HfTiV2C2N2 (P4/mmm)

This crystal was derived from TiMoCN (P4/mmm; itself made from TiN by substitution) by replacing Mo by V, then making a 1 + 1 superlattice of Ti and Hf (001) planes (on the ordered crystal's own axes).

How was it computed?
Quantum ESPRESSO relaxed the cell in PBEsol, with PseudoDojo 0.4.1 norm-conserving PBEsol pseudopotentials, cutoffs of 80 Ry for the orbitals and 320 Ry for the density, and Gaussian smearing of 0.1 eV. A copy was also relaxed with the machine-learned potential PET-OMat-S.

Computing times, on virtual CPUs of a shared server
Method | k-points | One run
PBEsol (Quantum ESPRESSO) | 13×13×5 | 3.7 min on 8 CPUs
SCAN (VASP) | 13×13×5 | not given
PET-OMat-S | n/a | under 1 s on 1 CPU
One run is the wall time to compute the 8-atom cell from scratch, at fixed geometry with those k-points, plus any analysis of its bands, orbitals and charges, which differs between methods.

A machine-learned potential finds that this structure, once disturbed, distorts and gains at least 11 meV per atom. The density of states is a broadened average over interpolated bands, and can be 20% or more from the value at the Fermi level itself. The formation energy's elemental references include diamond-cubic C.

Where are the atoms?
The crystal is tetragonal (P4/mmm). Its primitive cell in fractional coordinates:
a, b, c = 3.054, 3.054, 8.413 Å; α, β, γ = 90°, 90°, 90°
C 0.5 0.5 0
C 0.5 0.5 0.5
N 0 0 0.2578
N 0 0 0.7422
Hf 0 0 0
Ti 0 0 0.5
V 0.5 0.5 0.2611
V 0.5 0.5 0.7389

What does the calculation predict?
Method | Formation energy (eV/atom) | Volume per atom (Å³) | Bulk modulus (GPa) | Density of states within 0.4 eV of E_F (states/eV per atom)
PBEsol | −1.051 | 9.81 | n/a | 0.56
PET-OMat-S | −0.966 | 10.16 | 265 | n/a

It has no band gap in PBEsol, and the states at the Fermi level are mainly V d.

What is known of its stability?
At 0 K, PET-OMat-S finds it unstable, with imaginary vibration in a supercell of 32 atoms (down to 166i cm⁻¹).